Relaxed structures: Li2Ag3Au3

The amount of Ga in Li2Ag3Au3 was varied, by putting it in place of one Li atom (site 2 of 2) in cells of 24 and 16 atoms. In each cell the atoms and the lattice relaxed.

Li2Ag3Au3 (P-6m2), relaxed in PBEsol (GPAW):
{"group": "P-6m2", "cell": {"a": 5.618, "c": 4.703}, "sites": [["Ag", "3k", 0.0027, 0.5013, 0.5], ["Au", "3j", 0.3307, 0.1653, 0], ["Li", "1b", 0, 0, 0.5], ["Li", "1c", "1/3", "2/3", 0]]}

Ga substituting for Li (site 2 of 2) in Li2Ag3Au3 (P-6m2), 16.7% Ga, relaxed in PBEsol (GPAW):
{"group": "R32", "cell": {"a": 9.779, "c": 14.03}, "sites": [["Ag", "9d", 0, 0.1652, 0], ["Ag", "18f", 0.0008, 0.1655, 0.6664], ["Au", "9e", 0, 0.5003, 0.5], ["Au", "18f", 0.0028, 0.5037, 0.8342], ["Ga", "3b", 0, 0, 0.5], ["Li", "6c", 0, 0, 0.1665], ["Li", "9d", 0, 0.6679, 0]]}

Ga substituting for Li (site 2 of 2) in Li2Ag3Au3 (P-6m2), 25% Ga, relaxed in PBEsol (GPAW):
{"group": "P-6m2", "cell": {"a": 5.625, "c": 9.444}, "sites": [["Ag", "6n", 0.3362, 0.1681, 0.2519], ["Au", "3j", 0.168, 0.336, 0], ["Au", "3k", 0.1681, 0.3362, 0.5], ["Ga", "1e", "2/3", "1/3", 0], ["Li", "1f", "2/3", "1/3", 0.5], ["Li", "2h", "1/3", "2/3", 0.255]]}
